Relaxed structures: ZrTi3O8

In ZrTi3O8, every Ti atom was replaced by Si, Ge, Nb or Hf. Each began in the structure of ZrTi3O8, and the atoms and the lattice relaxed within its symmetry.

ZrTi3O8 (Pm), relaxed in PBE (VASP):
{"group": "Pm", "cell": {"a": 6.096, "b": 3.836, "c": 9.248, "beta": 90.78}, "sites": [["O", "1a", 0.0121, 0, 0.5899], ["O", "1a", 0.2545, 0, 0.28], ["O", "1a", 0.5304, 0, 0.905], ["O", "1a", 0.7722, 0, 0.2446], ["O", "1b", 0.2543, 0.5, 0.7477], ["O", "1b", 0.4494, 0.5, 0.0673], ["O", "1b", 0.7502, 0.5, 0.74], ["O", "1b", 0.9787, 0.5, 0.4247], ["Ti", "1a", 0.0009, 0, 0.3748], ["Ti", "1b", 0.503, 0.5, 0.8525], ["Ti", "1b", 0.9987, 0.5, 0.6365], ["Zr", "1a", 0.4955, 0, 0.1369]]}

ZrSi3O8 (Pm), relaxed in PBE (VASP):
{"group": "Pm", "cell": {"a": 5.6, "b": 3.678, "c": 8.304, "beta": 90.08}, "sites": [["O", "1a", 0.3034, 0, 0.6795], ["O", "1a", 0.4835, 0, 0.1202], ["O", "1a", 0.8393, 0, 0.7591], ["O", "1a", 0.9762, 0, 0.4079], ["O", "1b", 0.0087, 0.5, 0.5662], ["O", "1b", 0.2041, 0.5, 0.2443], ["O", "1b", 0.4766, 0.5, 0.9532], ["O", "1b", 0.7105, 0.5, 0.2757], ["Si", "1a", 0.0306, 0, 0.6098], ["Si", "1b", 0.4698, 0.5, 0.1631], ["Si", "1b", 0.9713, 0.5, 0.3609], ["Zr", "1a", 0.526, 0, 0.8601]]}

ZrGe3O8 (Pm), relaxed in PBE (VASP):
{"group": "Pm", "cell": {"a": 5.495, "b": 3.845, "c": 8.565, "beta": 90.19}, "sites": [["Ge", "1a", 0.0696, 0, 0.6141], ["Ge", "1b", 0.4343, 0.5, 0.1564], ["Ge", "1b", 0.9354, 0.5, 0.361], ["O", "1a", 0.3767, 0, 0.6702], ["O", "1a", 0.4759, 0, 0.1096], ["O", "1a", 0.8998, 0, 0.7892], ["O", "1a", 0.9747, 0, 0.4076], ["O", "1b", 0.0303, 0.5, 0.5687], ["O", "1b", 0.1139, 0.5, 0.189], ["O", "1b", 0.5065, 0.5, 0.9415], ["O", "1b", 0.618, 0.5, 0.3283], ["Zr", "1a", 0.5649, 0, 0.8642]]}

ZrHf3O8 (Pmm2), relaxed in PBE (VASP):
{"group": "Pmm2", "cell": {"a": 4.012, "b": 6.473, "c": 9.711}, "sites": [["Hf", "1a", 0, 0, 0.364], ["Hf", "1c", 0.5, 0, 0.6382], ["Hf", "1d", 0.5, 0.5, 0.8609], ["O", "1a", 0, 0, 0.582], ["O", "1b", 0, 0.5, 0.916], ["O", "1c", 0.5, 0, 0.4193], ["O", "1d", 0.5, 0.5, 0.0787], ["O", "2g", 0, 0.2493, 0.2517], ["O", "2h", 0.5, 0.2497, 0.7495], ["Zr", "1b", 0, 0.5, 0.1385]]}

ZrHf3O8 (Pm), held on the lattice of ZrTi3O8, relaxed in PBE (VASP):
{"group": "Pm", "cell": {"a": 6.096, "b": 3.836, "c": 9.248, "beta": 90.78}, "sites": [["Hf", "1a", 0.0735, 0, 0.3626], ["Hf", "1b", 0.4309, 0.5, 0.8591], ["Hf", "1b", 0.9269, 0.5, 0.6385], ["O", "1a", 0.0013, 0, 0.5865], ["O", "1a", 0.3815, 0, 0.3141], ["O", "1a", 0.5095, 0, 0.9106], ["O", "1a", 0.881, 0, 0.1907], ["O", "1b", 0.1223, 0.5, 0.8084], ["O", "1b", 0.4855, 0.5, 0.0863], ["O", "1b", 0.6202, 0.5, 0.6886], ["O", "1b", 0.9978, 0.5, 0.4133], ["Zr", "1a", 0.5696, 0, 0.1413]]}
